Relaxed structures: V3MnGa2C2

The amount of Pb in V3MnGa2C2 was varied, by putting it in place of one Ga atom (next to 6 Ga and 6 V) in cells of 32 and 16 atoms. In each cell the atoms and the lattice relaxed.

V3MnGa2C2 (P3m1), spin-polarized, relaxed in PBEsol:
{"group": "P3m1", "cell": {"a": 2.898, "c": 12.53}, "sites": [["C", "1c", "2/3", "1/3", 0.4197], ["C", "1c", "2/3", "1/3", 0.91], ["Ga", "1a", 0, 0, 0.6741], ["Ga", "1b", "1/3", "2/3", 0.1656], ["Mn", "1b", "1/3", "2/3", 0.8357], ["V", "1a", 0, 0, 0.3323], ["V", "1a", 0, 0, 0.9997], ["V", "1b", "1/3", "2/3", 0.5066]]}

V3MnGa2C2 (P3m1), spin-polarized, relaxed in HSE06 (doubtful):
{"group": "P3m1", "cell": {"a": 2.923, "c": 12.756}, "sites": [["C", "1c", "2/3", "1/3", 0.4177], ["C", "1c", "2/3", "1/3", 0.9234], ["Ga", "1a", 0, 0, 0.6639], ["Ga", "1b", "1/3", "2/3", 0.1692], ["Mn", "1b", "1/3", "2/3", 0.8309], ["V", "1a", 0, 0, 0.0031], ["V", "1a", 0, 0, 0.3336], ["V", "1b", "1/3", "2/3", 0.5018]]}

Pb substituting for Ga (next to 6 Ga and 6 V) in V3MnGa2C2 (P3m1), 12.5% Pb, spin-polarized, relaxed in PBEsol:
{"group": "P3m1", "cell": {"a": 5.841, "c": 12.611}, "sites": [["C", "1c", "2/3", "1/3", 0.4244], ["C", "1c", "2/3", "1/3", 0.9055], ["C", "3d", 0.167, 0.334, 0.4222], ["C", "3d", 0.1671, 0.3341, 0.9083], ["Ga", "1b", "1/3", "2/3", 0.674], ["Ga", "3d", 0.3324, 0.1662, 0.6739], ["Ga", "3d", 0.5017, 0.0034, 0.1655], ["Mn", "1a", 0, 0, 0.8337], ["Mn", "3d", 0.003, 0.5015, 0.833], ["Pb", "1a", 0, 0, 0.1657], ["V", "1a", 0, 0, 0.5081], ["V", "1b", "1/3", "2/3", 0.3343], ["V", "1b", "1/3", "2/3", 0.9985], ["V", "3d", 0.0016, 0.5008, 0.5085], ["V", "3d", 0.3379, 0.169, 0.3376], ["V", "3d", 0.3384, 0.1692, 0.9945]]}

Pb substituting for Ga (next to 6 Ga and 6 V) in V3MnGa2C2 (P3m1), 25% Pb, spin-polarized, relaxed in PBEsol (doubtful):
16
Lattice="2.9615 0 0 -1.4807 2.5647 0 0 0 25.1705" pbc="T T T"
Pb 0 1.71 2.078
V 0 0 4.44
C 1.481 0.855 5.491
V 0 1.71 6.555
Ga 0 0 8.628
Mn 0 1.71 10.616
C 1.481 0.855 11.529
V 0 0 12.62
Ga 0 1.71 14.669
V 0 0 16.729
C 1.481 0.855 17.797
V 0 1.71 18.861
Ga 0 0 20.933
Mn 0 1.71 22.92
C 1.481 0.855 23.831
V 0 0 24.904
